Relaxed structures: Sc2CuAgSe4

Hydrostatic pressure was applied to Sc2CuAgSe4. The atoms and the lattice relaxed at each pressure.

Sc2CuAgSe4 (Cm), relaxed in r2SCAN (our DFT code):
{"group": "Cm", "cell": {"a": 14.912, "b": 3.944, "c": 6.795, "beta": 116.85}, "sites": [["Ag", "2a", 0.4516, 0.5, 0.2761], ["Cu", "2a", 0.0557, 0, 0.7327], ["Sc", "2a", 0.2407, 0.5, 0.75], ["Sc", "2a", 0.2574, 0, 0.2514], ["Se", "2a", 0.129, 0.5, 0.9684], ["Se", "2a", 0.1413, 0, 0.4703], ["Se", "2a", 0.3579, 0, 0.007], ["Se", "2a", 0.3664, 0.5, 0.5441]]}

Sc2CuAgSe4 (Cm), relaxed in LDA (VASP):
{"group": "Cm", "cell": {"a": 14.404, "b": 3.872, "c": 6.62, "beta": 117.07}, "sites": [["Ag", "2a", 0.4429, 0.5, 0.2712], ["Cu", "2a", 0.0625, 0, 0.735], ["Sc", "2a", 0.2371, 0.5, 0.7503], ["Sc", "2a", 0.2613, 0, 0.2519], ["Se", "2a", 0.1261, 0.5, 0.9756], ["Se", "2a", 0.1373, 0, 0.4611], ["Se", "2a", 0.3626, 0, 0.9982], ["Se", "2a", 0.3701, 0.5, 0.5568]]}

Sc2CuAgSe4 (Cm), relaxed in MS-B86bl (VASP):
{"group": "Cm", "cell": {"a": 14.879, "b": 3.973, "c": 6.856, "beta": 116.95}, "sites": [["Ag", "2a", 0.4481, 0.5, 0.6145], ["Cu", "2a", 0.06, 0, 0.3875], ["Sc", "2a", 0.2391, 0.5, 0.7286], ["Sc", "2a", 0.2587, 0, 0.2678], ["Se", "2a", 0.128, 0.5, 0.291], ["Se", "2a", 0.1394, 0, 0.8136], ["Se", "2a", 0.3595, 0, 0.7099], ["Se", "2a", 0.3671, 0.5, 0.1872]]}

Sc2CuAgSe4 (Cm), at 1.5 GPa, relaxed in r2SCAN (our DFT code):
{"group": "Cm", "cell": {"a": 14.72, "b": 3.915, "c": 6.73, "beta": 116.47}, "sites": [["Ag", "2a", 0.4502, 0.5, 0.2723], ["Cu", "2a", 0.0566, 0, 0.7344], ["Sc", "2a", 0.2397, 0.5, 0.7502], ["Sc", "2a", 0.2584, 0, 0.2518], ["Se", "2a", 0.1278, 0.5, 0.9727], ["Se", "2a", 0.1405, 0, 0.4694], ["Se", "2a", 0.3593, 0, 0.0027], ["Se", "2a", 0.3674, 0.5, 0.5465]]}

Sc2CuAgSe4 (Cm), at 1.5 GPa, relaxed in PBEsol (our DFT code):
{"group": "Cm", "cell": {"a": 14.421, "b": 3.878, "c": 6.624, "beta": 116.72}, "sites": [["Ag", "2a", 0.4433, 0.5, 0.269], ["Cu", "2a", 0.0625, 0, 0.7367], ["Sc", "2a", 0.2363, 0.5, 0.7504], ["Sc", "2a", 0.2619, 0, 0.2521], ["Se", "2a", 0.1256, 0.5, 0.9787], ["Se", "2a", 0.1375, 0, 0.4614], ["Se", "2a", 0.3627, 0, 0.995], ["Se", "2a", 0.3702, 0.5, 0.5566]]}

Sc2CuAgSe4 (Cm), at 1.5 GPa, relaxed in LDA (VASP):
{"group": "Cm", "cell": {"a": 14.247, "b": 3.847, "c": 6.564, "beta": 116.77}, "sites": [["Ag", "2a", 0.4418, 0.5, 0.2683], ["Cu", "2a", 0.063, 0, 0.7367], ["Sc", "2a", 0.2365, 0.5, 0.7509], ["Sc", "2a", 0.2619, 0, 0.2517], ["Se", "2a", 0.1249, 0.5, 0.9792], ["Se", "2a", 0.1369, 0, 0.4603], ["Se", "2a", 0.3642, 0, 0.9943], ["Se", "2a", 0.3707, 0.5, 0.5585]]}

Sc2CuAgSe4 (Cm), at 1.5 GPa, relaxed in MS-B86bl (VASP):
{"group": "Cm", "cell": {"a": 14.768, "b": 3.944, "c": 6.774, "beta": 117.26}, "sites": [["Ag", "2a", 0.4466, 0.5, 0.616], ["Cu", "2a", 0.0603, 0, 0.3866], ["Sc", "2a", 0.2385, 0.5, 0.7273], ["Sc", "2a", 0.2596, 0, 0.269], ["Se", "2a", 0.1269, 0.5, 0.284], ["Se", "2a", 0.1386, 0, 0.8131], ["Se", "2a", 0.3613, 0, 0.7178], ["Se", "2a", 0.3683, 0.5, 0.1862]]}

Sc2CuAgSe4 (Cm), at 3 GPa, relaxed in r2SCAN (our DFT code):
{"group": "Cm", "cell": {"a": 14.549, "b": 3.89, "c": 6.673, "beta": 116.14}, "sites": [["Ag", "2a", 0.449, 0.5, 0.269], ["Cu", "2a", 0.0575, 0, 0.7359], ["Sc", "2a", 0.2389, 0.5, 0.7505], ["Sc", "2a", 0.2593, 0, 0.252], ["Se", "2a", 0.1267, 0.5, 0.9766], ["Se", "2a", 0.1398, 0, 0.4687], ["Se", "2a", 0.3606, 0, 0.9988], ["Se", "2a", 0.3682, 0.5, 0.5485]]}

Sc2CuAgSe4 (Cm), at 3 GPa, relaxed in PBEsol (our DFT code):
{"group": "Cm", "cell": {"a": 14.272, "b": 3.853, "c": 6.571, "beta": 116.45}, "sites": [["Ag", "2a", 0.4425, 0.5, 0.2664], ["Cu", "2a", 0.0628, 0, 0.7384], ["Sc", "2a", 0.2358, 0.5, 0.751], ["Sc", "2a", 0.2624, 0, 0.2519], ["Se", "2a", 0.1244, 0.5, 0.982], ["Se", "2a", 0.1372, 0, 0.4607], ["Se", "2a", 0.3642, 0, 0.9915], ["Se", "2a", 0.3707, 0.5, 0.5581]]}

Sc2CuAgSe4 (Cm), at 3 GPa, relaxed in LDA (VASP):
{"group": "Cm", "cell": {"a": 14.117, "b": 3.825, "c": 6.517, "beta": 116.55}, "sites": [["Ag", "2a", 0.4411, 0.5, 0.2659], ["Cu", "2a", 0.0633, 0, 0.7386], ["Sc", "2a", 0.2361, 0.5, 0.7514], ["Sc", "2a", 0.2623, 0, 0.2514], ["Se", "2a", 0.1239, 0.5, 0.9821], ["Se", "2a", 0.1367, 0, 0.4597], ["Se", "2a", 0.3655, 0, 0.9912], ["Se", "2a", 0.3712, 0.5, 0.5597]]}

Sc2CuAgSe4 (Cm), at 3 GPa, relaxed in MS-B86bl (VASP):
{"group": "Cm", "cell": {"a": 14.606, "b": 3.918, "c": 6.709, "beta": 117.05}, "sites": [["Ag", "2a", 0.4452, 0.5, 0.2736], ["Cu", "2a", 0.061, 0, 0.7347], ["Sc", "2a", 0.2378, 0.5, 0.7502], ["Sc", "2a", 0.2604, 0, 0.2509], ["Se", "2a", 0.1257, 0.5, 0.9735], ["Se", "2a", 0.138, 0, 0.4629], ["Se", "2a", 0.3628, 0, 0.001], ["Se", "2a", 0.3693, 0.5, 0.5532]]}

Sc2CuAgSe4 (Cm), at 6 GPa, relaxed in r2SCAN (our DFT code):
{"group": "Cm", "cell": {"a": 14.268, "b": 3.844, "c": 6.58, "beta": 115.6}, "sites": [["Ag", "2a", 0.4471, 0.5, 0.2637], ["Cu", "2a", 0.0588, 0, 0.7393], ["Sc", "2a", 0.2375, 0.5, 0.7512], ["Sc", "2a", 0.2607, 0, 0.252], ["Se", "2a", 0.1248, 0.5, 0.9829], ["Se", "2a", 0.1388, 0, 0.4675], ["Se", "2a", 0.3628, 0, 0.9922], ["Se", "2a", 0.3694, 0.5, 0.5513]]}

Sc2CuAgSe4 (Cm), at 6 GPa, relaxed in PBEsol (our DFT code):
{"group": "Cm", "cell": {"a": 14.029, "b": 3.809, "c": 6.483, "beta": 116.06}, "sites": [["Ag", "2a", 0.4412, 0.5, 0.2625], ["Cu", "2a", 0.0634, 0, 0.7412], ["Sc", "2a", 0.235, 0.5, 0.7523], ["Sc", "2a", 0.2631, 0, 0.2511], ["Se", "2a", 0.1225, 0.5, 0.9872], ["Se", "2a", 0.1367, 0, 0.4596], ["Se", "2a", 0.3666, 0, 0.9857], ["Se", "2a", 0.3715, 0.5, 0.5603]]}

Sc2CuAgSe4 (Cm), at 6 GPa, relaxed in LDA (VASP):
{"group": "Cm", "cell": {"a": 13.898, "b": 3.784, "c": 6.438, "beta": 116.2}, "sites": [["Ag", "2a", 0.44, 0.5, 0.2624], ["Cu", "2a", 0.0639, 0, 0.7413], ["Sc", "2a", 0.2353, 0.5, 0.7526], ["Sc", "2a", 0.263, 0, 0.2507], ["Se", "2a", 0.1221, 0.5, 0.9869], ["Se", "2a", 0.1363, 0, 0.4586], ["Se", "2a", 0.3678, 0, 0.9858], ["Se", "2a", 0.3718, 0.5, 0.5617]]}

Sc2CuAgSe4 (Cm), at 6 GPa, relaxed in MS-B86bl (VASP):
{"group": "Cm", "cell": {"a": 14.326, "b": 3.868, "c": 6.603, "beta": 116.65}, "sites": [["Ag", "2a", 0.4429, 0.5, 0.2688], ["Cu", "2a", 0.0622, 0, 0.7374], ["Sc", "2a", 0.2367, 0.5, 0.751], ["Sc", "2a", 0.2617, 0, 0.2508], ["Se", "2a", 0.1236, 0.5, 0.9795], ["Se", "2a", 0.1369, 0, 0.4605], ["Se", "2a", 0.3655, 0, 0.9946], ["Se", "2a", 0.3706, 0.5, 0.5573]]}
